Au2In2SnBi (R3m)

The starting structure is that of AuIn2 (Fm-3m), with 1/4 of the In replaced by Bi and 1/4 of the In replaced by Sn in one ordered arrangement.

How was it computed?
r2SCAN: meta-GGA DFT (our DFT code), gave the structure
PBEsol: plane-wave DFT (our DFT code), relaxed for itself
PET-OMat-S: machine-learned potential, relaxed for itself

Computing times, on virtual CPUs of a shared AMD EPYC server
Method | k-points | One run
r2SCAN (our DFT code) | 9×9×9 | 1.9 min on 1 CPU
r2SCAN (VASP) | 9×9×9 | not given
PBEsol (our DFT code) | 9×9×9 | 74 s on 1 CPU
r2SCAN+SOC (our DFT code) | 9×9×9 | 2.1 min on 2 CPUs
HSE06 (our DFT code) | 9×9×9 | 72 s on 16 CPUs
HSEsol (our DFT code) | 9×9×9 | 67 s on 16 CPUs
PET-OMat-S | n/a | under 1 s on 1 CPU
One run is the wall time to compute the 6-atom cell from scratch, at fixed geometry with those k-points, plus any analysis of its bands, orbitals and charges, which differs between methods.

The density of states is a broadened average over interpolated bands, and can be 20% or more from the value at the Fermi level itself.

Where are the atoms?
data_Au2In2SnBi
_symmetry_space_group_name_H-M 'R3m'
_symmetry_Int_Tables_number 160
_cell_length_a 4.646
_cell_length_b 4.646
_cell_length_c 24.522
_cell_angle_alpha 90
_cell_angle_beta 90
_cell_angle_gamma 120
loop_
_atom_site_label
_atom_site_fract_x
_atom_site_fract_y
_atom_site_fract_z
In1 0 0 0.8747
In2 0 0 0.1269
Sn1 0 0 0.6201
Au1 0 0 0.9918
Au2 0 0 0.5047
Bi1 0 0 0.3819

What does the calculation predict?
Property | r2SCAN | PBEsol | PET-OMat-S
Formation energy (eV/atom) | −0.143 | −0.157 | −0.164
Volume per atom (Å³) | 25.46 | 24.93 | 26.57
Bulk modulus (GPa) | n/a | 73 | 58
Density of states at E_F (states/eV per atom) | 0.31 | 0.34 | n/a
Shear modulus (GPa) | n/a | 15 | 9
Debye temperature from elasticity (K) | n/a | 137 | 106
Highest phonon at Γ (cm⁻¹) | n/a | 131 | 114

It has no band gap in r2SCAN. It has none in HSE06 or HSEsol either.

What is known of its stability?
At 0 K, PBEsol finds no imaginary vibration at the zone centre.